Relaxed structures: ScNi7

One point defect at a time was put into ScNi7: Ni vacancy (site 1 of 3); Ni vacancy (site 2 of 3); He interstitial. The perfect cell has 24 atoms. Its lattice was held, and the atoms relaxed.

A neutral Ni vacancy (site 1 of 3) in ScNi7 (P-6m2), 24-atom cell, spin-polarized, relaxed in PBEsol:
{"group": "R32", "cell": {"a": 8.741, "c": 12.267}, "sites": [["Ni", "6c", 0, 0, 0.1685], ["Ni", "9d", 0, 0.1648, 0], ["Ni", "9e", 0, 0.4905, 0.5], ["Ni", "18f", 0, 0.4901, 0.8337], ["Ni", "18f", 0.0002, 0.164, 0.3355], ["Sc", "9d", 0, 0.6674, 0]]}

A neutral Ni vacancy (site 2 of 3) in ScNi7 (P-6m2), 24-atom cell, spin-polarized, relaxed in PBEsol:
23
Lattice="5.0467 0 4.0891 -2.5233 4.3705 4.0891 -2.5233 -4.3705 4.0891" pbc="T T T"
Ni 1.318 0.734 2.131
Sc -2.383 -4.133 4.085
Sc -0.135 -0.241 4.094
Ni 2.546 -0.026 4.123
Ni 1.2 2.12 4.103
Ni -1.228 2.179 4.055
Ni -2.501 2.862 6.047
Ni -2.509 -1.452 6.097
Ni -3.692 0.807 6.089
Ni -1.331 0.78 6.115
Ni 1.308 0.761 6.107
Ni 3.716 0.768 6.134
Ni -0.009 2.919 6.134
Ni 1.183 -3.607 6.153
Ni -0.022 -1.577 6.178
Ni 2.526 -1.471 6.171
Ni 2.518 2.857 6.16
Ni 1.229 -2.148 8.2
Ni -2.482 -0.038 8.167
Sc -0.004 0.002 8.178
Ni 2.474 0.01 8.156
Ni -1.208 2.168 8.189
Ni 1.287 2.272 8.164
